Relaxed structures: CaZrTa2O8

One point defect at a time was put into CaZrTa2O8: O vacancy (site 2 of 4); Ta vacancy (site 2 of 2). The perfect cell has 24 atoms. Its lattice was held, and the atoms relaxed.

A neutral O vacancy (site 2 of 4) in CaZrTa2O8 (C2), 24-atom cell, relaxed in PBEsol (VASP):
23
Lattice="0.1746 -5.3656 3.7991 0.1746 5.3656 3.7991 -6.8179 0 0.0112" pbc="T T T"
O -6.664 -0.29 1.817
Ta -1.584 1.059 1.907
Zr -4.994 1.44 1.888
O -3.416 -0.309 2.031
O -3.057 2.205 2.135
O -5.313 3.04 3.316
O -1.887 -2.375 3.395
O -4.947 -4.994 3.742
O -1.517 0.359 3.738
Ca -6.638 -1.418 3.841
Ta -3.202 -1.079 3.809
Ca -3.248 3.942 3.793
Ta 0.176 4.289 3.838
O -4.959 0.375 3.912
O -4.556 -2.327 4.221
O -1.186 3.062 4.234
O 0.012 -3.17 5.347
O -3.406 2.255 5.422
O -3.034 -0.261 5.607
Ta -4.808 1.091 5.714
Zr -1.412 1.457 5.686
O -0.003 -0.253 5.92
O -6.267 2.246 5.933

A neutral Ta vacancy (site 2 of 2) in CaZrTa2O8 (C2), 24-atom cell, spin-polarized, relaxed in PBEsol (VASP):
23
Lattice="0.1746 -5.3656 3.7991 0.1746 5.3656 3.7991 -6.8179 0 0.0112" pbc="T T T"
O -6.679 -0.261 1.776
Ta -1.617 1.1 1.902
Zr -5.026 1.545 1.908
O -3.374 -0.261 2.04
O -3.031 2.286 2.189
O -1.978 -2.383 3.277
O -5.301 3.048 3.347
O -4.735 0.304 3.622
O -1.486 0.355 3.688
Ta -6.625 4.33 3.697
Ca -6.589 -1.395 3.782
Ca -3.288 3.97 3.833
O -1.573 -5.01 3.915
Ta -3.253 -1.036 3.917
O -5.143 -5.061 3.993
O -4.576 -2.318 4.268
O -1.081 2.982 4.327
O -0.028 -3.08 5.414
O -3.28 2.293 5.498
O -2.876 -0.354 5.618
Zr -1.443 1.305 5.701
O -0.009 -0.354 5.785
O -6.423 2.293 5.916
